Mg4SiGe3N8 (P1)

Mg4SiGe3N8 was built from MgGeN2 (Pna21) by replacing 25% of the Ge by Si in an ordered pattern.

How was it computed?
PBE: plane-wave DFT (GPAW), gave the structure
HSE06: hybrid DFT (VASP), at the PBE geometry
SevenNet-l3i5+D3(BJ): machine-learned potential, relaxed for itself

Computing times, on virtual CPUs of a shared server
Method | k-points | One run
PBE (GPAW) | 5×4×5 | 6.6 min on 8 CPUs
mBJ (VASP) | 5×4×5 | not given
HSE06 (VASP) | 3×2×3 | not given
SevenNet-l3i5+D3(BJ) | n/a | 1.5 s on 1 CPU
One run is the wall time to compute the 16-atom cell from scratch, at fixed geometry with those k-points, plus any analysis of its bands, orbitals and charges, which differs between methods.

What does the calculation predict?
Method | Band gap (eV) | Formation energy (eV/atom) | Volume per atom (Å³) | Bulk modulus (GPa)
PBE | 2.96 | −0.688 | 11.82 | n/a
HSE06 | 4.31 | n/a | n/a | n/a
SevenNet-l3i5+D3(BJ) | n/a | −0.880 | 11.51 | 159

In PBE the gap is indirect; the valence edge is mainly N p. Local-orbital PBE+D3 in the program CP2K has no result, as it failed a test of convergence.

What is known of its stability?
At 0 K, SevenNet-l3i5+D3(BJ) finds no imaginary vibration in a supercell of 64 atoms. Its PBE energy of mixing from MgGeN2 and MgSiN2 in the Pna21 structure is +4 meV/atom.

Where are the atoms?
The crystal is triclinic (P1). Its primitive cell in POSCAR format:
Mg4SiGe3N8
1.0
5.4999 0.0038 -0.0004
0.0046 6.634 -0.0041
-0.0004 -0.0032 5.1822
N Mg Si Ge
8 4 1 3
Direct
0.5986 0.8601 0.4062
0.3826 0.1446 0.9074
0.9068 0.3439 0.9091
0.0978 0.6415 0.4077
0.5628 0.3902 0.3712
0.0601 0.1063 0.3475
0.9473 0.9042 0.8708
0.4445 0.6088 0.8715
0.5847 0.8821 0.9995
0.9186 0.372 0.5002
0.4092 0.124 0.5002
0.0836 0.6231 0.9987
0.073 0.1252 0.0068
0.9281 0.8778 0.5067
0.428 0.626 0.5084
0.5742 0.3702 0.008